Hexagonal MgVP2 from first principles

MgVP2 was derived from MgVAs2 (P63/mmc; itself made from MgMoN2 by substitution) by replacing As by P.

Method
PBE: plane-wave DFT (VASP), gave the structure
PET-OMat-S: machine-learned potential, relaxed for itself
r2SCAN: meta-GGA DFT (VASP), at the PBE geometry

Computing times, on virtual CPUs of a shared server
Method | k-points | One run
PBE (VASP) | 12×12×3 | 3 min on 2 CPUs
r2SCAN (VASP) | 12×12×3 | 6.8 min on 2 CPUs
PET-OMat-S | n/a | under 1 s on 1 CPU
One run is the wall time to compute the 8-atom cell from scratch, at fixed geometry with those k-points, plus any analysis of its bands, orbitals and charges, which differs between methods.

The formation energy's elemental references include orthorhombic P. The spins were started parallel, and another order may lie lower.

Structure
The crystal is hexagonal (P63/mmc). Its primitive cell in JSON:
{"lattice_angstrom": [[3.4044, 0.0, 0.0], [-1.7022, 2.9483, 0.0], [0.0, 0.0, 12.8481]], "species": ["Mg", "Mg", "V", "V", "P", "P", "P", "P"], "fractional": [[0.0, 0.0, 0.0], [0.0, 0.0, 0.5], [0.6667, 0.3333, 0.25], [0.3333, 0.6667, 0.75], [0.3333, 0.6667, 0.1393], [0.3333, 0.6667, 0.3607], [0.6667, 0.3333, 0.6393], [0.6667, 0.3333, 0.8607]]}

Properties
Property | Method and value
Formation energy (eV/atom) | PBE gives −0.519, PET-OMat-S gives −0.507
Spin moment per atom (μB) | PBE gives 0.18, r2SCAN gives 0.21
Volume per atom (Å³) | PBE gives 16.12, PET-OMat-S gives 16.11
Bulk modulus (GPa) | PET-OMat-S gives 97

It has no band gap in PBE, and the states at the Fermi level are mainly V d.

Stability
At 0 K, PET-OMat-S finds no imaginary vibration in a supercell of 32 atoms.